Relaxed structures: Ga5Al3P5As3

In Ga5Al3P5As3, one P atom in 10 (site 5 of 5) was replaced by O or Si. All runs used one cell of 32 atoms, in which the atoms and the lattice relaxed.

Ga5Al3P5As3 (Pm), relaxed in r2SCAN+SOC:
{"group": "Pm", "cell": {"a": 7.938, "b": 3.914, "c": 11.126, "beta": 91.08}, "sites": [["Al", "1a", 0.6342, 0, 0.9379], ["Al", "1b", 0.383, 0.5, 0.6937], ["Al", "1b", 0.6126, 0.5, 0.3054], ["As", "1a", 0.373, 0, 0.5616], ["As", "1a", 0.6205, 0, 0.4366], ["As", "1b", 0.8749, 0.5, 0.6936], ["Ga", "1a", 0.1212, 0, 0.4281], ["Ga", "1a", 0.37, 0, 0.064], ["Ga", "1a", 0.8781, 0, 0.5607], ["Ga", "1b", 0.1305, 0.5, 0.8241], ["Ga", "1b", 0.8763, 0.5, 0.183], ["P", "1a", 0.1151, 0, 0.9464], ["P", "1a", 0.8881, 0, 0.0583], ["P", "1b", 0.1305, 0.5, 0.304], ["P", "1b", 0.357, 0.5, 0.1895], ["P", "1b", 0.635, 0.5, 0.813]]}

O substituting for P (site 5 of 5) in Ga5Al3P5As3 (Pm), 1 in 10, spin-polarized, relaxed in r2SCAN:
32
Lattice="0 -7.759 0 7.9526 0 -0.1059 -0.2893 3.8795 11.0158" pbc="T T T"
P 7.077 -3.89 0.581
P 7.077 0.011 0.581
Ga 3.041 -4.048 0.725
Ga 3.041 0.169 0.725
O 3.28 -5.819 1.737
Ga 6.865 -5.819 1.971
Ga 6.904 -1.94 1.954
P 2.761 -1.94 2.063
Al 4.547 -5.819 3
Al 4.764 -1.94 3.324
P 0.781 -5.819 3.446
P 0.947 -1.94 3.362
As 4.714 -3.971 4.66
Ga 0.791 -3.878 4.732
Ga 0.791 -0.002 4.732
As 4.714 0.091 4.66
As 2.786 -3.889 6.147
Ga 6.748 -3.92 6.058
As 2.786 0.009 6.147
Ga 6.748 0.04 6.058
As 6.682 -1.94 7.502
Al 2.822 -1.94 7.601
Al 2.845 1.94 7.623
As 6.799 1.94 7.615
P 4.804 -1.94 8.889
P 4.835 1.94 8.901
Ga 0.762 -1.94 9.031
Ga 0.886 1.94 9.187
Al 4.823 -3.874 10.273
Al 4.823 -0.006 10.273
P 0.686 -3.813 10.501
P 0.686 -0.067 10.501

O substituting for P (site 5 of 5) in Ga5Al3P5As3 (Pm), 1 in 10, spin-polarized, relaxed in PBEsol:
32
Lattice="0 -7.7239 0 7.9373 0 -0.1057 -0.2889 3.862 10.9922" pbc="T T T"
P 7.057 -3.876 0.589
P 7.057 0.014 0.589
Ga 3.022 -4.021 0.727
Ga 3.022 0.159 0.727
O 3.264 -5.793 1.718
Ga 6.87 -5.793 1.995
Ga 6.892 -1.931 1.951
P 2.74 -1.931 2.053
Al 4.535 -5.793 2.982
Al 4.751 -1.931 3.304
P 0.855 -5.793 3.385
P 0.937 -1.931 3.362
As 4.706 -3.96 4.655
Ga 0.787 -3.882 4.704
Ga 0.787 0.02 4.704
As 4.706 0.098 4.655
Ga 6.742 -3.906 6.034
Ga 6.742 0.044 6.034
As 2.771 -3.871 6.133
As 2.771 0.009 6.133
As 6.668 -1.931 7.484
Al 2.812 -1.931 7.6
Al 2.84 1.931 7.62
As 6.804 1.931 7.602
P 4.794 -1.931 8.876
P 4.836 1.931 8.879
Ga 0.75 -1.931 9.014
Ga 0.888 1.931 9.185
Al 4.805 -3.861 10.262
Al 4.805 -0.001 10.262
P 0.678 -3.793 10.484
P 0.678 -0.069 10.484

Si substituting for P (site 5 of 5) in Ga5Al3P5As3 (Pm), 1 in 10, relaxed in r2SCAN:
32
Lattice="0 -7.7868 0 7.9573 0 -0.0281 -0.18 3.8934 11.2073" pbc="T T T"
P 7.054 -3.895 0.62
P 7.054 0.002 0.62
Ga 2.923 -3.887 0.676
Ga 2.923 -0.006 0.676
Ga 6.95 -5.84 2.042
Ga 6.938 -1.947 2.018
Si 2.806 -5.84 2.129
P 2.797 -1.947 2.121
P 0.969 -5.84 3.42
Al 4.858 -5.84 3.424
P 0.988 -1.947 3.388
Al 4.822 -1.947 3.396
Ga 0.878 -3.888 4.811
Ga 0.878 -0.005 4.811
As 4.877 -3.882 4.895
As 4.877 -0.011 4.895
As 2.878 -3.892 6.269
Ga 6.894 -3.863 6.277
As 2.878 -0.002 6.269
Ga 6.894 -0.031 6.277
As 6.835 1.947 7.719
Al 2.92 -1.947 7.771
As 6.826 -1.947 7.792
Al 2.929 1.947 7.764
P 4.896 -1.947 9.109
P 4.927 1.947 9.065
Ga 0.893 -1.947 9.242
Ga 0.878 1.947 9.202
Al 4.865 -3.915 10.489
Al 4.865 0.021 10.489
P 0.733 -3.909 10.595
P 0.733 0.016 10.595

Si substituting for P (site 5 of 5) in Ga5Al3P5As3 (Pm), 1 in 10, relaxed in PBEsol:
32
Lattice="0 -7.7611 0 7.9517 0 -0.0378 -0.1936 3.8806 11.1703" pbc="T T T"
P 7.051 -3.884 0.611
P 7.051 0.003 0.611
Ga 2.916 -3.874 0.675
Ga 2.916 -0.007 0.675
Ga 6.945 -5.821 2.023
Ga 6.937 -1.94 1.999
Si 2.794 -5.821 2.117
P 2.788 -1.94 2.104
P 0.959 -5.821 3.407
Al 4.852 -5.821 3.389
P 0.981 -1.94 3.375
Al 4.817 -1.94 3.362
Ga 0.868 -3.874 4.789
Ga 0.868 -0.006 4.789
As 4.869 -3.87 4.872
As 4.869 -0.011 4.872
As 2.865 -3.88 6.24
Ga 6.886 -3.845 6.245
As 2.865 -0.001 6.24
Ga 6.886 -0.035 6.245
Al 2.917 1.94 7.746
As 6.827 1.94 7.682
Al 2.907 -1.94 7.75
As 6.816 -1.94 7.764
P 4.922 1.94 9.029
P 4.884 -1.94 9.079
Ga 0.883 -1.94 9.218
Ga 0.866 1.94 9.174
Al 4.843 -3.904 10.457
Al 4.843 0.024 10.457
P 0.72 -3.898 10.56
P 0.72 0.017 10.56

Si substituting for P (site 5 of 5) in Ga5Al3P5As3 (Pm), 1 in 10, relaxed in r2SCAN+SOC:
32
Lattice="0 -7.7852 0 7.9423 0 -0.0242 -0.174 3.8926 11.23" pbc="T T T"
P 7.042 -3.894 0.625
P 7.042 0.001 0.625
Ga 2.915 -3.884 0.678
Ga 2.915 -0.009 0.678
Ga 6.945 -5.839 2.045
Ga 6.929 -1.946 2.026
Si 2.799 -5.839 2.126
P 2.794 -1.946 2.126
P 0.972 -5.839 3.438
Al 4.85 -5.839 3.436
P 0.987 -1.946 3.397
Al 4.813 -1.946 3.402
Ga 0.881 -3.884 4.823
Ga 0.881 -0.009 4.823
As 4.871 -3.88 4.904
As 4.871 -0.012 4.904
As 2.875 -3.89 6.287
Ga 6.882 -3.86 6.294
As 2.875 -0.002 6.287
Ga 6.882 -0.033 6.294
As 6.825 1.946 7.734
Al 2.919 -1.946 7.79
As 6.817 -1.946 7.812
Al 2.927 1.946 7.781
P 4.889 -1.946 9.134
P 4.922 1.946 9.087
Ga 0.876 1.946 9.218
Ga 0.893 -1.946 9.261
Al 4.861 -3.915 10.514
Al 4.861 0.022 10.514
P 0.739 -3.91 10.614
P 0.739 0.017 10.614
